La6BiSe8 (Fm-3m)

La6BiSe8 was derived from La6YSe8 (Fm-3m) by replacing Y by Bi.

Method
The geometry is from PBEsol (our DFT code, 420 eV cutoff) under symmetry constraints. Values from the hybrid HSE06 (our DFT code), the machine-learned potential PET-OMat-S and MS-PBEl (VASP) follow a separate relaxation.

Computing times, on virtual CPUs of a shared AMD EPYC server
Method | k-points | One run
PBEsol (our DFT code) | 4×4×4 | 34 s on 1 CPU
MS-PBEl (VASP) | 4×4×4 | not given
r2SCAN (our DFT code) | 4×4×4 | 44 s on 1 CPU
HSE06 (our DFT code) | 4×4×4 | 2.1 min on 8 CPUs
PET-OMat-S | n/a | under 1 s on 1 CPU
One run is the wall time to compute the 15-atom cell from scratch, at fixed geometry with those k-points, plus any analysis of its bands, orbitals and charges, which differs between methods.

PBEsol: This metal's shear constants change too much with the k-mesh or smearing to give. HSE06 tends to make a metal's bands too wide and its moments too large, so a GGA is often nearer to measurement. MS-PBEl is a meta-GGA “made simple”, meant for molecules on metals. The density of states is a broadened average over interpolated bands, and can be 20% or more from the value at the Fermi level itself.

Structure
Cubic, Fm-3m (No. 225), with a = 12.018 Å
Se 8c (1/4, 1/4, 1/4), 24e (0, 0, 0.2455)
Bi 4a (0, 0, 0)
La 24d (0, 1/4, 1/4)

Properties
Property | PBEsol | HSE06 | PET-OMat-S | MS-PBEl
Formation energy (eV/atom) | −1.720 | −1.895 | −1.712 | −1.729
Volume per atom (Å³) | 28.93 | 29.80 | 30.03 | 30.14
Bulk modulus (GPa) | 64 | 62 | 51 | n/a
Density of states within 0.4 eV of E_F (states/eV per atom) | 0.54 | 0.40 | n/a | 0.53
Highest phonon at Γ (cm⁻¹) | 186 | 182 | 179 | n/a

It has no band gap in PBEsol, and the states at the Fermi level are mainly La d and La f. It has none in HSE06 either.

Stability
At 0 K, PBEsol finds no imaginary vibration at the zone centre.